Relaxed structures: LiBC

Films of LiBC with (11-20) faces were cut to different thicknesses. Each has the bulk's composition, and bare surfaces. The in-plane lattice was held at the bulk's, and all atoms relaxed.

LiBC (P63/mmc), relaxed in r2SCAN (VASP):
{"group": "P6_3/mmc", "cell": {"a": 2.74, "c": 6.99}, "sites": [["B", "2c", "1/3", "2/3", 0.25], ["C", "2d", "1/3", "2/3", 0.75], ["Li", "2a", 0, 0, 0]]}

LiBC (P63/mmc), relaxed in PBEsol (GPAW):
{"group": "P6_3/mmc", "cell": {"a": 2.742, "c": 7.015}, "sites": [["B", "2c", "1/3", "2/3", 0.25], ["C", "2d", "1/3", "2/3", 0.75], ["Li", "2a", 0, 0, 0]]}

The (11-20) surface of LiBC (P63/mmc), 4.1 Å film, relaxed in r2SCAN (VASP):
18
Lattice="6.9897 0 0 0 4.7454 0 0 0 15.7404" pbc="T T F"
Li 0 2.373 6.047
Li 3.495 2.373 6.047
C 1.747 1.12 6.442
C 5.242 3.626 6.442
B 5.242 0.24 6.794
B 1.747 4.505 6.794
Li 0 0 7.87
Li 3.495 0 7.87
C 5.242 1.306 7.87
B 1.747 1.829 7.87
B 5.242 2.916 7.87
C 1.747 3.439 7.87
B 5.242 0.24 8.947
B 1.747 4.505 8.947
C 1.747 1.12 9.298
C 5.242 3.626 9.298
Li 0 2.373 9.693
Li 3.495 2.373 9.693

The (11-20) surface of LiBC (P63/mmc), 4.1 Å film, relaxed in PBEsol (GPAW):
18
Lattice="7.0146 0 0 0 4.7495 0 0 0 15.7404" pbc="T T F"
Li 0 2.375 6.067
Li 3.507 2.375 6.067
C 1.754 1.083 6.443
C 5.261 3.666 6.443
B 5.261 0.284 6.79
B 1.754 4.466 6.79
Li 0 0 7.87
Li 3.507 0 7.87
C 5.261 1.355 7.87
B 1.754 1.792 7.87
B 5.261 2.958 7.87
C 1.754 3.395 7.87
B 5.261 0.284 8.95
B 1.754 4.466 8.95
C 1.754 1.083 9.298
C 5.261 3.666 9.298
Li 0 2.375 9.673
Li 3.507 2.375 9.673

The (11-20) surface of LiBC (P63/mmc), 5.5 Å film, relaxed in r2SCAN (VASP):
24
Lattice="6.9897 0 0 0 4.7454 0 0 0 17.1106" pbc="T T F"
Li 0 2.373 6.104
Li 3.495 2.373 6.104
C 1.747 0.983 6.458
C 5.242 3.762 6.458
B 5.242 0.369 6.818
B 1.747 4.376 6.818
B 1.747 1.756 7.801
B 5.242 2.99 7.801
C 5.242 1.416 7.866
C 1.747 3.329 7.866
Li 0 0 7.958
Li 3.495 0 7.958
C 1.747 0.956 9.244
Li 0 2.373 9.153
Li 3.495 2.373 9.153
C 5.242 3.789 9.244
B 5.242 0.617 9.309
B 1.747 4.129 9.309
B 1.747 2.004 10.293
B 5.242 2.742 10.293
C 5.242 1.389 10.652
C 1.747 3.356 10.652
Li 0 0 11.007
Li 3.495 0 11.007

The (11-20) surface of LiBC (P63/mmc), 5.5 Å film, relaxed in PBEsol (GPAW):
24
Lattice="7.0146 0 0 0 4.7495 0 0 0 17.1106" pbc="T T F"
Li 0 2.375 6.128
Li 3.507 2.375 6.128
C 1.754 0.965 6.461
C 5.261 3.784 6.461
B 5.261 0.396 6.81
B 1.754 4.353 6.81
B 1.754 1.736 7.805
B 5.261 3.013 7.805
C 5.261 1.441 7.869
C 1.754 3.308 7.869
Li 0 0 7.96
Li 3.507 0 7.96
C 1.754 0.933 9.242
Li 0 2.375 9.15
Li 3.507 2.375 9.15
C 5.261 3.816 9.242
B 5.261 0.639 9.305
B 1.754 4.111 9.305
B 1.754 1.979 10.301
B 5.261 2.771 10.301
C 5.261 1.41 10.649
C 1.754 3.34 10.649
Li 0 0 10.982
Li 3.507 0 10.982

The (11-20) surface of LiBC (P63/mmc), 6.9 Å film, relaxed in r2SCAN (VASP):
30
Lattice="6.9897 0 0 0 4.7454 0 0 0 18.4809" pbc="T T F"
Li 0 2.373 6.133
Li 3.495 2.373 6.133
C 1.747 0.929 6.463
C 5.242 3.816 6.463
B 5.242 0.424 6.814
B 1.747 4.321 6.814
B 1.747 1.681 7.833
B 5.242 3.064 7.833
Li 0 0 7.921
Li 3.495 0 7.921
C 5.242 1.484 7.862
C 1.747 3.262 7.862
B 5.242 0.662 9.24
C 1.747 0.908 9.24
Li 0 2.373 9.24
Li 3.495 2.373 9.24
C 5.242 3.837 9.24
B 1.747 4.084 9.24
Li 0 0 10.56
Li 3.495 0 10.56
C 5.242 1.484 10.619
B 1.747 1.681 10.648
B 5.242 3.064 10.648
C 1.747 3.262 10.619
B 5.242 0.424 11.667
B 1.747 4.321 11.667
C 1.747 0.929 12.018
C 5.242 3.816 12.018
Li 0 2.373 12.348
Li 3.495 2.373 12.348

The (11-20) surface of LiBC (P63/mmc), 6.9 Å film, relaxed in PBEsol (GPAW):
30
Lattice="7.0146 0 0 0 4.7495 0 0 0 18.4809" pbc="T T F"
Li 0 2.375 6.143
Li 3.507 2.375 6.143
C 1.754 0.918 6.465
C 5.261 3.832 6.465
B 5.261 0.445 6.803
B 1.754 4.305 6.803
B 1.754 1.671 7.836
B 5.261 3.078 7.836
Li 0 0 7.908
Li 3.507 0 7.908
C 5.261 1.5 7.863
C 1.754 3.249 7.863
B 5.261 0.674 9.24
C 1.754 0.895 9.24
Li 0 2.375 9.24
Li 3.507 2.375 9.24
C 5.261 3.854 9.24
B 1.754 4.076 9.24
Li 0 0 10.573
Li 3.507 0 10.573
C 5.261 1.5 10.618
B 1.754 1.671 10.645
B 5.261 3.078 10.645
C 1.754 3.249 10.618
B 5.261 0.445 11.678
B 1.754 4.305 11.678
C 1.754 0.918 12.015
C 5.261 3.832 12.015
Li 0 2.375 12.338
Li 3.507 2.375 12.338

The (11-20) surface of LiBC (P63/mmc), 8.2 Å film, relaxed in r2SCAN (VASP):
36
Lattice="6.9897 0 0 0 4.7454 0 0 0 19.8511" pbc="T T F"
Li 0 2.373 6.126
Li 3.495 2.373 6.126
C 1.747 0.914 6.467
C 5.242 3.832 6.467
B 5.242 0.442 6.81
B 1.747 4.304 6.81
B 1.747 1.671 7.831
B 5.242 3.074 7.831
Li 0 0 7.916
Li 3.495 0 7.916
C 5.242 1.496 7.861
C 1.747 3.249 7.861
C 1.747 0.885 9.238
Li 0 2.373 9.201
Li 3.495 2.373 9.201
C 5.242 3.86 9.238
B 5.242 0.686 9.258
B 1.747 4.06 9.258
C 5.242 1.488 10.613
B 1.747 1.687 10.593
B 5.242 3.059 10.593
C 1.747 3.258 10.613
Li 0 0 10.65
Li 3.495 0 10.65
Li 0 2.373 11.935
Li 3.495 2.373 11.935
B 5.242 0.702 12.02
C 1.747 0.876 11.99
C 5.242 3.869 11.99
B 1.747 4.044 12.02
B 1.747 1.931 13.041
B 5.242 2.815 13.041
C 5.242 1.459 13.384
C 1.747 3.286 13.384
Li 0 0 13.725
Li 3.495 0 13.725

The (11-20) surface of LiBC (P63/mmc), 8.2 Å film, relaxed in PBEsol (GPAW):
36
Lattice="7.0146 0 0 0 4.7495 0 0 0 19.8511" pbc="T T F"
Li 0 2.375 6.146
Li 3.507 2.375 6.146
C 1.754 0.9 6.471
C 5.261 3.85 6.471
B 5.261 0.464 6.801
B 1.754 4.285 6.801
B 1.754 1.659 7.835
B 5.261 3.091 7.835
Li 0 0 7.916
Li 3.507 0 7.916
C 5.261 1.516 7.863
C 1.754 3.234 7.863
C 1.754 0.87 9.238
Li 0 2.375 9.205
Li 3.507 2.375 9.205
C 5.261 3.88 9.238
B 5.261 0.702 9.257
B 1.754 4.048 9.257
Li 0 0 10.646
Li 3.507 0 10.646
C 5.261 1.505 10.613
B 1.754 1.673 10.594
B 5.261 3.077 10.594
C 1.754 3.245 10.613
Li 0 2.375 11.935
Li 3.507 2.375 11.935
B 5.261 0.716 12.016
C 1.754 0.859 11.988
C 5.261 3.891 11.988
B 1.754 4.033 12.016
B 1.754 1.91 13.05
B 5.261 2.839 13.05
C 5.261 1.475 13.38
C 1.754 3.275 13.38
Li 0 0 13.705
Li 3.507 0 13.705
